Computed properties of TiAu5 (Cmmm)

This crystal was built from CrAu5 (Cmmm) by replacing Cr by Ti.

How was it computed?
r2SCAN: meta-GGA DFT (VASP), gave the structure
PBEsol: plane-wave DFT (VASP), relaxed for itself
PET-OMat-S: machine-learned potential, relaxed for itself
MS0: meta-GGA DFT (VASP), at the r2SCAN geometry

Computing times, on virtual CPUs of a shared Intel Xeon server
Method | k-points | One run
r2SCAN (VASP) | 10×10×10 | not given
PBEsol (VASP) | 10×10×10 | not given
MS0 (VASP) | 10×10×10 | not given
PET-OMat-S | n/a | under 1 s on 1 CPU
PBEsol+DMFT (w2dynamics) | 8×8×8 | 6.4 min on 8 CPUs
One run is the wall time to compute the 6-atom cell from scratch, at fixed geometry with those k-points, plus any analysis of its bands, orbitals and charges, which differs between methods. DMFT's k-points and times are for primitive cells, which can have fewer atoms, and one run covers its bands and all the iterations of its loop.

r2SCAN tends to overstate a metal's moments. MS0 is the first meta-GGA “made simple”. The density of states is a broadened average over interpolated bands, and can be 20% or more from the value at the Fermi level itself. Bulk TiAu5 (TiAu5) was computed with parallel spins. At its relaxed geometry under PBEsol, one antiparallel start ends within 15 meV per magnetic atom, so the true order is left open. That test may not hold for r2SCAN, which finds much larger moments.

Where are the atoms?
The crystal is orthorhombic (Cmmm). Its primitive cell in extended XYZ format, in Å:
6
Lattice="2.1099 -6.206 0 2.1099 6.206 0 0 0 3.9736" pbc="T T T"
Ti 0 0 0
Au 2.11 0 1.987
Au 2.11 -2.018 0
Au 2.11 2.018 0
Au 2.11 -4.2 1.987
Au 2.11 4.2 1.987

What does the calculation predict?
Property | Method and value
Formation energy (eV/atom) | r2SCAN gives −0.185, PBEsol gives −0.185, PET-OMat-S gives −0.188
Spin moment per atom (μB) | r2SCAN gives 0.17, PBEsol gives 0.10, MS0 gives 0.17
Volume per atom (Å³) | r2SCAN gives 17.34, PBEsol gives 16.77, PET-OMat-S gives 17.66
Bulk modulus (GPa) | PET-OMat-S gives 131
Density of states within 0.4 eV of E_F (states/eV per atom) | r2SCAN gives 0.60, PBEsol gives 0.76, MS0 gives 0.52

It has no band gap in r2SCAN, and the states at the Fermi level are mainly Ti d and Au d. Dynamical mean-field theory (PBEsol+DMFT in w2dynamics; U = 3.7 eV and J = 0.57 eV on Ti d) describes the paramagnet at 600 K. Such results depend on U and J. The paramagnet is a Fermi liquid. It has a mass enhancement of 1.5 and no large unscreened d moment.

What is known of its stability?
At 0 K, PET-OMat-S finds no imaginary vibration in a supercell of 48 atoms.